Relaxed structures: InGaSeTe

In a sheet of InGaSeTe, every In atom was replaced by Na, Cu or Au. Each began in the structure of InGaSeTe, and the atoms and the in-plane lattice relaxed within its symmetry.

A sheet of NaGaSeTe, unstable to distortion according to a learned potential, relaxed in PBEsol (GPAW):
4
Lattice="4.0213 0 0 -2.0107 3.4826 0 0 0 18.3288" pbc="T T F"
Se 2.011 1.161 6.111
Na 0 2.322 7.692
Ga 0 2.322 10.764
Te 2.011 1.161 12.064

A sheet of CuGaSeTe, unstable to distortion according to a learned potential, relaxed in PBEsol (GPAW):
4
Lattice="3.9619 0 0 -1.981 3.4311 0 0 0 17.8117" pbc="T T F"
Se 1.981 1.144 7.137
Cu 0 2.287 7.439
Ga 0 2.287 9.837
Te 1.981 1.144 11.187

A sheet of AuGaSeTe, unstable to distortion according to a learned potential, relaxed in PBEsol (GPAW):
4
Lattice="4.1412 0 0 -2.0706 3.5864 0 0 0 17.9544" pbc="T T F"
Se 2.071 1.195 6.979
Au 0 2.391 7.557
Ga 0 2.391 10.05
Te 2.071 1.195 11.298

A sheet of NaGaSeTe, held on the lattice of InGaSeTe, relaxed in PBEsol (GPAW):
4
Lattice="4.0199 0 0 -2.01 3.4814 0 0 0 18.1796" pbc="T T F"
Se 2.01 1.16 6.038
Na 0 2.321 7.622
Ga 0 2.321 10.695
Te 2.01 1.16 11.996
